Relaxed structures from a DFT study of N on F's site in MgF2 (P42/mnm)

They can include metastable forms and reference structures, such as a clean host or a free molecule. Learned potentials proposed many of the starting structures, and made any amorphous part.

A periodic cell (F127Mg64N, atomic moments summing to 1.3 μB), relaxed in r2SCAN:
192
Lattice="-9.2388 -9.2388 0 9.2388 -9.2388 0 0 -9.2388 12.1788" pbc="T T T"
N 1.323 -17.149 0
F -1.391 -15.276 0.001
Mg -0.001 -13.858 0.001
F -3.222 -12.462 0
F 1.403 -12.46 0
F -6.035 -10.631 0
F -1.401 -10.641 0
F 3.214 -10.645 0
Mg 9.126 -9.348 0.001
Mg -4.619 -9.241 0
Mg -0.001 -9.24 0
Mg 4.614 -9.248 0
F -3.222 -7.835 0.001
F 1.397 -7.842 0
F 5.997 -7.838 0
F -5.96 -5.964 0
F -1.401 -6.02 0.001
F 3.218 -6.022 0
Mg -4.592 -4.592 0
Mg -0.004 -4.62 0
Mg 4.616 -4.623 0
F -3.227 -3.227 0
F 1.405 -3.233 0
F -1.453 -1.456 0.001
F -0.981 -17.624 1.543
Mg -2.322 -16.184 1.525
Mg 2.387 -16.09 1.534
F -3.708 -14.771 1.52
F 0.93 -14.751 1.524
F -0.916 -12.955 1.521
F -5.53 -12.947 1.52
F 3.72 -12.941 1.534
Mg -6.94 -11.556 1.527
Mg 6.914 -11.564 1.537
Mg -2.312 -11.549 1.521
Mg 2.307 -11.549 1.526
F -8.381 -10.215 1.541
F 0.906 -10.152 1.523
F 5.516 -10.161 1.529
F -3.713 -10.149 1.522
F -5.509 -8.308 1.523
F -0.912 -8.331 1.523
F 3.702 -8.335 1.523
Mg -2.306 -6.927 1.525
Mg 2.307 -6.932 1.523
F -3.7 -5.517 1.534
F 0.907 -5.534 1.523
F -0.919 -3.721 1.529
Mg 0 -18.478 3.039
F 1.412 -17.064 3.016
F -1.399 -15.265 3.037
Mg -4.621 -13.861 3.043
Mg -0.004 -13.859 3.045
F -3.222 -12.46 3.041
F 1.398 -12.461 3.048
F -6.022 -10.636 3.039
F -1.4 -10.641 3.042
Mg -4.618 -9.24 3.046
Mg -0.001 -9.24 3.046
Mg 4.614 -9.241 3.048
F -3.221 -7.837 3.046
F 1.397 -7.841 3.047
F 3.219 -6.021 3.045
Mg 0.001 -4.622 3.048
F -3.24 -17.072 3.054
F 3.241 -15.237 3.076
Mg 4.633 -13.845 3.063
F -7.831 -12.475 3.054
F 6.02 -12.458 3.061
F 3.214 -10.639 3.05
F 7.831 -10.648 3.055
F -1.397 -6.022 3.05
F 0.914 -19.383 4.566
F -0.906 -17.565 4.565
F 3.708 -17.567 4.564
Mg -2.311 -16.172 4.564
Mg 2.304 -16.174 4.569
F -3.708 -14.767 4.564
F 0.909 -14.771 4.564
F 5.538 -14.766 4.577
F -0.912 -12.95 4.566
F 8.327 -12.951 4.572
F -5.528 -12.947 4.564
F 3.712 -12.941 4.578
Mg -6.931 -11.549 4.565
Mg -2.311 -11.55 4.562
Mg 2.308 -11.548 4.572
Mg 6.932 -11.546 4.578
F 5.525 -10.151 4.572
F -3.71 -10.149 4.566
F 0.909 -10.149 4.569
F -0.91 -8.33 4.569
F 3.703 -8.332 4.572
Mg -2.307 -6.93 4.572
Mg 2.309 -6.93 4.569
F 0.909 -5.534 4.571
F -1.4 -19.877 6.097
Mg -0.002 -18.479 6.088
F -3.22 -17.079 6.09
F 1.397 -17.08 6.089
F -6.02 -15.259 6.09
F -1.398 -15.261 6.084
F 3.219 -15.259 6.089
Mg -4.619 -13.858 6.085
Mg 0 -13.86 6.088
Mg 4.619 -13.859 6.095
F -7.841 -12.459 6.089
F -3.219 -12.458 6.083
F 1.398 -12.459 6.091
F 6.019 -12.458 6.096
F -6.022 -10.637 6.085
F -1.399 -10.638 6.082
F 3.217 -10.637 6.095
Mg -4.621 -9.238 6.088
Mg -0.001 -9.24 6.092
Mg 4.617 -9.238 6.092
F -3.22 -7.841 6.09
F 1.398 -7.841 6.091
F -1.398 -6.022 6.095
Mg 0 -4.621 6.091
F -0.913 -22.19 7.613
Mg -2.311 -20.788 7.617
Mg 2.307 -20.786 7.608
F -3.71 -19.389 7.613
F 0.908 -19.389 7.611
F -5.531 -17.567 7.616
F -0.911 -17.569 7.611
F 3.703 -17.571 7.608
Mg -6.934 -16.172 7.611
Mg -2.308 -16.168 7.608
Mg 2.309 -16.169 7.611
Mg 6.928 -16.171 7.616
F -8.33 -14.771 7.615
F -3.701 -14.765 7.602
F 0.908 -14.773 7.608
F 5.53 -14.768 7.616
F -0.912 -12.952 7.607
F -5.527 -12.94 7.602
F 3.71 -12.948 7.616
Mg -2.306 -11.545 7.601
Mg 2.308 -11.549 7.615
F -3.713 -10.152 7.607
F 0.914 -10.144 7.614
F -0.905 -8.325 7.614
Mg -0.004 -23.099 9.134
F -3.222 -21.698 9.138
F 1.398 -21.7 9.131
F -1.4 -19.879 9.138
F 3.215 -19.877 9.129
Mg -4.618 -18.48 9.134
Mg -0.001 -18.478 9.134
Mg 4.615 -18.48 9.131
F -3.221 -17.076 9.133
F 1.397 -17.079 9.132
F 5.999 -17.071 9.126
F -1.397 -15.261 9.13
F 3.219 -15.26 9.135
F 7.84 -15.265 9.144
F -5.997 -15.236 9.104
Mg 0.001 -13.861 9.131
Mg 4.617 -13.86 9.137
Mg -4.606 -13.844 9.117
F -3.218 -12.457 9.118
F 1.407 -12.476 9.125
F -1.407 -10.649 9.125
F 3.217 -10.636 9.141
Mg 0 -9.239 9.14
F -7.826 -17.065 9.163
F 3.72 -22.179 10.646
F 8.259 -17.623 10.637
Mg -6.852 -16.09 10.645
F -3.7 -14.756 10.645
Mg -2.324 -11.564 10.643
F 0.859 -10.214 10.639
F 0.929 -23.989 10.656
F -0.915 -22.194 10.659
Mg -2.311 -20.789 10.659
Mg 2.307 -20.788 10.653
F -3.712 -19.388 10.657
F 0.907 -19.39 10.656
F 5.516 -19.399 10.65
F -0.912 -17.569 10.657
F 3.702 -17.573 10.656
F -5.51 -17.546 10.656
Mg -2.306 -16.166 10.655
Mg 2.307 -16.171 10.656
Mg 6.917 -16.184 10.656
F 0.908 -14.773 10.657
F 5.531 -14.77 10.66
F -0.919 -12.96 10.65
F 3.709 -12.946 10.66
Mg 2.299 -11.556 10.652

A periodic cell (F127Mg64N, charge +2), relaxed in r2SCAN:
192
Lattice="-9.2388 -9.2388 0 9.2388 -9.2388 0 0 -9.2388 12.1788" pbc="T T T"
F -3.195 -12.488 0.002
F -1.384 -10.689 0.003
Mg -4.556 -9.363 0.02
F 6.001 -7.86 0.007
F -1.438 -1.453 -0.001
Mg -0.076 -13.85 0.084
Mg 4.626 -13.727 0.113
F 3.253 -15.187 0.201
F -8.285 -10.035 1.436
F -0.843 -17.512 1.457
Mg -2.336 -16.173 1.518
F 0.9 -14.853 1.5
F -3.713 -14.767 1.504
F -5.543 -12.937 1.501
Mg -2.31 -11.563 1.54
Mg 6.918 -11.551 1.547
Mg -6.945 -11.544 1.507
Mg 2.277 -11.545 1.544
F 0.886 -10.168 1.516
F 5.51 -10.169 1.512
F 3.684 -8.35 1.512
F -5.591 -8.331 1.454
F -0.944 -8.34 1.499
Mg -2.325 -6.925 1.528
Mg 2.295 -6.935 1.495
F 0.888 -5.534 1.498
F -0.939 -3.717 1.508
F -0.915 -12.965 1.574
F 3.7 -12.915 1.607
F -3.704 -10.159 1.559
F -3.717 -5.495 1.554
Mg 2.419 -16.067 1.72
Mg 0.012 -18.451 3.036
F -3.217 -17.1 3.029
F -1.399 -15.28 3.033
Mg -4.63 -13.852 3.014
F -3.225 -12.459 3.045
F -7.875 -12.429 3.013
F -6.048 -10.616 3.02
F -1.398 -10.637 3.042
F 7.853 -10.61 3.017
Mg -0.015 -9.233 3.038
Mg 4.6 -9.245 3.036
F -3.264 -7.823 3.031
F 1.379 -7.841 3.013
F -1.415 -6.025 3.04
F 3.212 -6.017 3.004
Mg -0.013 -4.621 3.02
F 1.425 -17.051 3.067
Mg -0.015 -13.88 3.089
Mg 4.65 -13.817 3.124
F 1.389 -12.491 3.052
F 6.026 -12.436 3.059
F 3.193 -10.637 3.055
Mg -4.639 -9.242 3.06
F 3.259 -15.212 3.184
F -3.708 -14.764 4.526
F -5.541 -12.931 4.523
F 8.316 -12.942 4.536
Mg -6.949 -11.542 4.548
Mg 2.299 -6.928 4.502
F 0.904 -5.531 4.536
F 0.9 -19.37 4.553
F -0.914 -17.56 4.555
F 3.694 -17.564 4.571
Mg -2.327 -16.176 4.562
F 0.903 -14.781 4.59
F 5.543 -14.757 4.608
F -0.92 -12.952 4.584
F 3.705 -12.924 4.612
Mg -2.305 -11.534 4.558
Mg 2.289 -11.546 4.58
Mg 6.934 -11.522 4.568
F -3.717 -10.144 4.569
F 0.9 -10.139 4.568
F 5.518 -10.139 4.562
F -0.918 -8.326 4.565
F 3.691 -8.325 4.557
Mg -2.322 -6.937 4.568
Mg 2.303 -16.171 4.66
F -5.998 -15.232 6.001
Mg -4.605 -13.832 6.018
Mg -0.018 -4.628 6.032
F -1.404 -19.868 6.085
F 3.192 -19.87 6.071
Mg -0.019 -18.472 6.09
Mg 4.605 -18.486 6.094
F -3.263 -17.064 6.096
F 1.377 -17.084 6.13
F -1.416 -15.266 6.088
F 3.216 -15.255 6.142
Mg -0.016 -13.864 6.107
Mg 4.613 -13.851 6.121
F -7.858 -12.47 6.07
F 6.012 -12.45 6.079
F -3.219 -12.446 6.068
F 1.367 -12.441 6.109
F -1.388 -10.626 6.101
F 3.189 -10.62 6.107
Mg 0.003 -9.223 6.083
Mg 4.589 -9.233 6.074
F -3.226 -7.856 6.093
F 1.406 -7.817 6.08
F -1.399 -6.035 6.092
F -0.93 -22.188 7.543
Mg -6.877 -16.094 7.481
F -5.537 -12.904 7.528
Mg -2.32 -20.794 7.589
Mg 2.278 -20.78 7.583
F -3.708 -19.395 7.57
F 0.885 -19.403 7.612
F -0.948 -17.578 7.63
F 3.685 -17.59 7.619
Mg -2.33 -16.163 7.602
Mg 2.295 -16.175 7.646
Mg 6.903 -16.176 7.603
F -8.342 -14.794 7.596
F 0.885 -14.776 7.632
F 5.528 -14.767 7.628
F -3.71 -14.728 7.584
F -0.94 -12.96 7.62
F 3.696 -12.938 7.631
Mg -2.321 -11.555 7.58
Mg 2.29 -11.55 7.619
F -3.728 -10.171 7.617
F -0.889 -8.31 7.64
F -5.587 -17.573 7.677
F 0.937 -10.068 7.668
F -5.974 -15.173 8.946
Mg -0.084 -23.073 9.025
Mg -4.616 -13.724 9.019
F 1.399 -21.783 9.132
F -3.199 -21.725 9.128
F -1.387 -19.926 9.127
F 3.207 -19.938 9.137
Mg -4.564 -18.598 9.107
Mg -0.01 -18.498 9.13
Mg 4.588 -18.497 9.133
F -3.289 -17.067 9.148
F 1.376 -17.095 9.149
F 5.997 -17.097 9.12
F 3.206 -15.265 9.15
F 7.84 -15.282 9.143
Mg -0.022 -13.864 9.138
Mg 4.6 -13.863 9.139
F -3.218 -12.456 9.141
F 1.35 -12.429 9.143
F -1.433 -10.69 9.129
F 3.222 -10.664 9.141
Mg -0.121 -9.314 9.141
F -1.47 -15.244 9.158
F -8.036 -16.874 9.378
F 0.86 -24.241 10.646
Mg 6.859 -16.183 10.649
F -0.843 -22.266 10.65
F 3.669 -22.285 10.659
Mg -2.273 -20.847 10.654
Mg 2.277 -20.815 10.653
F -3.653 -19.448 10.653
F 0.888 -19.431 10.655
F 5.507 -19.411 10.655
F -5.449 -17.718 10.657
F -0.935 -17.611 10.655
F 3.683 -17.596 10.655
F 8.216 -17.639 10.65
Mg -2.286 -16.22 10.656
Mg 2.293 -16.178 10.658
Mg -5.722 -15.892 10.658
F -3.972 -14.935 10.665
F 0.88 -14.776 10.655
F 5.515 -14.768 10.655
F -0.944 -12.957 10.655
F 3.697 -12.947 10.656
Mg -2.333 -11.558 10.652
Mg 2.297 -11.561 10.654
F 0.929 -10.06 10.662
N -7.788 -16.387 10.756
Mg 9.104 -18.555 12.143
F -1.403 -24.521 12.156
F 1.405 -21.794 12.176
F -6.01 -19.902 12.167
F 3.208 -19.942 12.172
Mg -0.007 -18.498 12.177
Mg 4.586 -18.496 12.176
F -3.287 -17.069 12.166
F 1.377 -17.094 12.166
F 3.206 -15.265 12.166
F -1.471 -15.241 12.153
Mg -0.02 -13.863 12.171
Mg 4.601 -13.862 12.172
F -3.218 -12.456 12.169
F 1.35 -12.425 12.167

A periodic cell (F127Mg64N, charge -1, atomic moments summing to 0.6 μB), relaxed in r2SCAN:
192
Lattice="-9.2388 -9.2388 0 9.2388 -9.2388 0 0 -9.2388 12.1788" pbc="T T T"
N 1.354 -17.119 -0.001
F -1.401 -15.271 -0.001
F -3.224 -12.462 -0.001
F -6.032 -10.644 -0.001
F -1.397 -10.636 -0.001
Mg -4.658 -9.21 -0.001
Mg -0.001 -9.239 -0.001
F -3.206 -7.843 -0.001
F 1.398 -7.839 -0.001
F -1.394 -6.029 -0.001
F -5.937 -5.939 -0.001
Mg -0.005 -4.623 -0.001
Mg 4.619 -4.62 -0.001
F 1.419 -3.264 -0.001
F -1.427 -1.427 -0.001
Mg -0.024 -0.023 0
Mg -2.313 -16.181 1.52
Mg 2.285 -16.191 1.481
F -3.711 -14.766 1.524
F -5.528 -12.952 1.524
F -0.92 -12.945 1.515
F 3.731 -12.912 1.532
Mg -6.943 -11.554 1.52
Mg 2.306 -11.551 1.523
Mg -2.311 -11.55 1.516
Mg 6.937 -11.54 1.534
F -3.707 -10.157 1.515
F 5.517 -10.151 1.528
F 0.908 -10.144 1.526
F -0.907 -8.331 1.526
F 3.699 -8.332 1.523
Mg -2.314 -6.933 1.523
Mg 2.308 -6.93 1.522
F -3.673 -5.506 1.532
F 0.905 -5.54 1.524
F -0.913 -3.721 1.527
F -1.054 -17.659 1.576
F 0.936 -14.693 1.562
F -8.419 -10.292 1.575
F -5.459 -8.306 1.562
Mg 0.003 -18.474 3.016
F -1.404 -15.255 3.044
F 3.223 -15.256 3.046
Mg -4.62 -13.859 3.045
Mg 4.612 -13.865 3.036
Mg -0.002 -13.849 3.043
F -3.221 -12.459 3.045
F -6.017 -10.644 3.044
F -1.399 -10.638 3.045
Mg -4.612 -9.242 3.043
Mg 4.616 -9.238 3.045
F 1.399 -7.839 3.048
F 3.218 -6.022 3.048
Mg -0.001 -4.623 3.045
F -3.261 -17.053 3.06
F 1.39 -17.085 3.115
F -7.816 -12.5 3.06
F 6.015 -12.462 3.053
F 1.39 -12.434 3.059
F 7.823 -10.654 3.078
F 3.213 -10.63 3.051
Mg 0 -9.239 3.05
F -3.197 -7.849 3.059
F -1.392 -6.027 3.051
F 0.902 -19.403 4.569
F -0.926 -17.575 4.569
F 3.723 -17.566 4.575
Mg -2.309 -16.169 4.559
Mg 2.313 -16.164 4.556
F -3.708 -14.763 4.571
F 0.913 -14.754 4.575
F 5.531 -14.77 4.568
F 8.326 -12.957 4.572
F -5.525 -12.947 4.571
F -0.914 -12.944 4.571
F 3.708 -12.947 4.568
Mg 6.924 -11.553 4.571
Mg -6.932 -11.548 4.559
Mg -2.31 -11.549 4.563
Mg 2.31 -11.545 4.571
F -3.707 -10.153 4.571
F 5.521 -10.151 4.572
F 0.91 -10.145 4.576
F -0.906 -8.33 4.576
F 3.702 -8.332 4.571
Mg -2.306 -6.93 4.571
Mg 2.308 -6.931 4.571
F 0.906 -5.536 4.571
F -1.404 -19.88 6.093
Mg 0 -18.477 6.072
F -3.22 -17.076 6.085
F 1.4 -17.077 6.089
F 6.02 -17.077 6.092
F -6.018 -15.256 6.087
F -1.4 -15.257 6.083
F 3.222 -15.256 6.089
F 7.839 -15.258 6.092
Mg -4.62 -13.858 6.092
Mg 0.002 -13.859 6.086
Mg 4.62 -13.859 6.084
F -7.839 -12.457 6.085
F -3.221 -12.46 6.084
F 1.401 -12.458 6.092
F 6.018 -12.46 6.093
F -6.019 -10.639 6.083
F -1.403 -10.642 6.083
F 3.221 -10.639 6.093
Mg -4.62 -9.237 6.087
Mg 0.001 -9.239 6.105
Mg 4.619 -9.237 6.09
F 1.4 -7.838 6.087
Mg 0.002 -4.62 6.09
F -0.915 -22.184 7.605
Mg -2.31 -20.787 7.614
Mg 2.309 -20.782 7.605
F -3.707 -19.392 7.606
F 0.908 -19.383 7.6
F -5.517 -17.566 7.601
F -0.908 -17.568 7.6
F 3.702 -17.571 7.605
Mg -6.926 -16.164 7.62
Mg -2.307 -16.167 7.605
Mg 2.308 -16.169 7.605
Mg 6.931 -16.17 7.617
F -8.327 -14.754 7.601
F -3.709 -14.769 7.608
F 0.906 -14.776 7.605
F 5.531 -14.764 7.605
F -0.913 -12.957 7.604
F -5.532 -12.946 7.608
F 3.714 -12.948 7.605
Mg -2.314 -11.553 7.605
Mg 2.308 -11.548 7.618
F -3.718 -10.151 7.604
F 0.903 -10.164 7.609
F -0.924 -8.336 7.608
Mg -0.002 -23.087 9.133
F -3.22 -21.697 9.131
F 1.389 -21.672 9.117
F -1.399 -19.877 9.132
F 3.213 -19.869 9.125
Mg -4.612 -18.48 9.133
Mg -0.001 -18.477 9.126
Mg 4.616 -18.477 9.131
F -7.847 -17.086 9.061
F -3.198 -17.087 9.118
F 1.399 -17.077 9.128
F 5.979 -17.054 9.116
F -6.016 -15.256 9.13
F -1.393 -15.265 9.125
F 3.218 -15.26 9.128
F 7.835 -15.255 9.133
Mg -4.627 -13.864 9.14
Mg -0.001 -13.862 9.131
Mg 4.62 -13.859 9.131
F -3.224 -12.461 9.123
F 1.423 -12.5 9.116
F -1.414 -10.655 9.099
F 3.222 -10.644 9.133
Mg 0.004 -9.236 9.162
F 0.936 -23.932 10.614
F 3.731 -22.15 10.643
F 5.518 -19.39 10.649
F 8.185 -17.659 10.602
F -5.459 -17.545 10.615
F -3.674 -14.744 10.643
F -0.913 -12.96 10.649
Mg -2.302 -11.54 10.643
F 0.821 -10.292 10.603
F -0.919 -22.184 10.661
Mg -2.311 -20.789 10.661
Mg 2.306 -20.79 10.653
F -3.706 -19.396 10.661
F 0.908 -19.382 10.65
F -0.907 -17.568 10.651
F 3.699 -17.571 10.652
Mg -6.953 -16.191 10.696
Mg -2.314 -16.171 10.653
Mg 2.308 -16.17 10.654
Mg 6.926 -16.181 10.656
F 0.905 -14.779 10.653
F 5.528 -14.766 10.652
F 3.712 -12.951 10.652
Mg 2.296 -11.554 10.656
Mg 0.03 -23.134 12.177
F 1.395 -21.681 12.177
F 3.21 -19.87 12.178
Mg 4.617 -18.482 12.177
F 5.976 -17.058 12.177
F 3.218 -15.26 12.177
Mg -4.595 -13.832 12.177
F -3.209 -12.447 12.177

A periodic cell (F127Mg64N, charge +1, atomic moments summing to 0.7 μB), relaxed in r2SCAN:
192
Lattice="-9.2388 -9.2388 0 9.2388 -9.2388 0 0 -9.2388 12.1788" pbc="T T T"
F 3.144 -15.312 0.004
F -1.396 -15.231 0
Mg 4.584 -13.88 0.008
Mg 0.003 -13.812 0.021
F 5.978 -12.487 0.002
F -3.228 -12.445 0.004
F 1.407 -12.447 0.004
F 7.741 -10.693 0.005
F -6.07 -10.61 0.001
F -1.41 -10.625 0.008
F 3.23 -10.636 0.008
Mg -4.636 -9.226 0.016
Mg -0.003 -9.228 0.006
Mg 4.623 -9.233 0.009
F -3.247 -7.825 0.003
F 1.4 -7.828 0.008
F -1.422 -6.002 0.008
F 3.22 -5.998 0.006
Mg -0.014 -4.616 0.002
F 6.109 -7.867 0.054
N 0.912 -17.142 0.506
F -0.348 -17.224 1.348
Mg -2.372 -16.018 1.512
F -3.747 -14.716 1.524
F 3.69 -12.971 1.538
F -5.544 -12.924 1.512
F -0.935 -12.937 1.537
Mg -6.936 -11.563 1.53
Mg 6.879 -11.59 1.54
Mg -2.326 -11.526 1.528
Mg 2.312 -11.535 1.532
F -8.425 -10.232 1.523
F 5.519 -10.162 1.524
F -3.743 -10.137 1.532
F 0.91 -10.14 1.52
F -5.575 -8.301 1.525
F -0.92 -8.316 1.52
F 3.738 -8.296 1.523
Mg -2.323 -6.922 1.529
Mg 2.308 -6.913 1.521
F -3.748 -5.536 1.534
F 0.911 -5.504 1.521
F -0.918 -3.694 1.528
F 0.938 -14.671 1.574
Mg 2.337 -16.067 1.663
F -3.12 -17.098 2.978
F -1.374 -15.259 3.021
F -3.231 -12.444 3.045
F -6.062 -10.611 3.047
F -1.406 -10.627 3.044
F 3.236 -10.623 3.043
F 7.838 -10.565 3.004
Mg -0.002 -9.228 3.035
Mg 4.635 -9.224 3.041
F -3.236 -7.829 3.046
F 1.402 -7.827 3.034
F -1.41 -6.003 3.042
F 3.218 -5.995 3.035
Mg 0.126 -18.549 3.139
F 3.24 -15.223 3.14
Mg -4.64 -13.825 3.053
Mg 0 -13.806 3.076
Mg 4.632 -13.834 3.078
F -7.836 -12.452 3.06
F 1.401 -12.424 3.061
F 6.024 -12.443 3.075
Mg -4.638 -9.222 3.062
Mg -0.003 -4.612 3.052
F 1.461 -17.105 3.158
F -0.869 -17.575 4.548
F -3.694 -14.778 4.536
Mg 2.314 -6.917 4.549
F 0.929 -19.427 4.647
F 3.72 -17.553 4.599
Mg -2.281 -16.171 4.568
F 0.911 -14.76 4.576
F 5.54 -14.75 4.586
F -5.517 -12.942 4.575
F -0.921 -12.94 4.585
F 3.722 -12.923 4.588
F 8.339 -12.912 4.563
Mg -6.908 -11.567 4.599
Mg -2.316 -11.535 4.567
Mg 2.321 -11.527 4.571
Mg 6.945 -11.513 4.58
F -3.721 -10.145 4.568
F 0.916 -10.135 4.551
F 5.55 -10.119 4.561
F -0.913 -8.317 4.551
F 3.739 -8.299 4.552
Mg -2.312 -6.921 4.569
F 0.908 -5.52 4.567
Mg 2.329 -16.148 4.653
Mg -0.003 -23.085 6.091
F -1.393 -19.853 6.102
Mg -4.61 -18.462 6.089
Mg 0.007 -18.465 6.137
Mg 4.628 -18.475 6.107
F -3.198 -17.074 6.081
F 1.401 -17.07 6.135
F 6.024 -17.073 6.093
F -6.012 -15.251 6.068
F -1.386 -15.263 6.089
F 3.231 -15.237 6.14
F 7.842 -15.245 6.087
Mg -4.601 -13.864 6.082
Mg 0.005 -13.849 6.103
Mg 4.635 -13.838 6.107
F -7.827 -12.47 6.111
F -3.215 -12.455 6.084
F 1.406 -12.449 6.085
F 6.03 -12.434 6.093
F -6.007 -10.64 6.108
F -1.4 -10.625 6.084
F 3.23 -10.618 6.088
Mg 0.001 -9.232 6.057
F 1.404 -7.835 6.064
F -0.912 -22.18 7.619
Mg -2.308 -20.774 7.623
Mg 2.315 -20.789 7.627
F -3.702 -19.368 7.615
F 0.913 -19.389 7.644
F -5.532 -17.554 7.614
F -0.911 -17.559 7.639
F 3.711 -17.56 7.627
Mg -6.936 -16.163 7.564
Mg -2.306 -16.162 7.62
Mg 6.933 -16.16 7.606
F -8.336 -14.771 7.619
F -3.696 -14.763 7.603
F 0.906 -14.767 7.624
F 5.551 -14.758 7.622
F -5.517 -12.942 7.599
F -0.909 -12.939 7.618
F 3.729 -12.937 7.629
Mg -2.305 -11.539 7.599
Mg 2.321 -11.546 7.599
F -3.701 -10.142 7.625
F 0.919 -10.139 7.579
F -0.904 -8.317 7.583
Mg 2.315 -16.156 7.65
Mg -0.009 -23.091 9.137
F -3.211 -21.694 9.149
F 3.227 -19.877 9.149
Mg -4.625 -18.47 9.135
Mg 4.617 -18.468 9.14
F -7.839 -17.052 9.141
F -3.241 -17.065 9.147
F 6.031 -17.079 9.139
F 7.859 -15.277 9.146
F -6.002 -15.228 9.059
F -1.411 -15.244 9.148
Mg -0.001 -13.851 9.139
Mg 4.644 -13.868 9.139
Mg -4.61 -13.842 9.113
F -3.232 -12.46 9.11
F 1.421 -12.477 9.117
F -1.404 -10.646 9.146
F 3.242 -10.643 9.121
Mg -0.006 -9.232 9.061
F 1.406 -21.712 9.152
F -1.403 -19.867 9.15
Mg 0.001 -18.471 9.157
F 1.403 -17.072 9.161
F 3.23 -15.249 9.159
Mg -6.862 -16.064 10.544
F 0.959 -10.206 10.51
F 8.321 -17.657 10.644
Mg -2.376 -11.591 10.633
Mg 2.356 -11.584 10.62
F 0.902 -24.04 10.692
F -0.903 -22.18 10.666
F 3.686 -22.217 10.657
Mg -2.313 -20.773 10.665
Mg 2.31 -20.778 10.664
F -3.736 -19.371 10.672
F 0.911 -19.383 10.672
F 5.521 -19.388 10.664
F -5.609 -17.559 10.684
F -0.918 -17.556 10.669
F 3.732 -17.545 10.677
Mg -2.318 -16.161 10.663
Mg 2.311 -16.155 10.672
Mg 6.952 -16.192 10.65
F -3.753 -14.782 10.658
F 0.906 -14.753 10.667
F 5.545 -14.789 10.683
F -0.926 -12.936 10.663
F 3.731 -12.949 10.654
Mg -0.013 -9.587 11.992
Mg -4.629 -23.076 12.17
F 1.371 -12.418 12.156
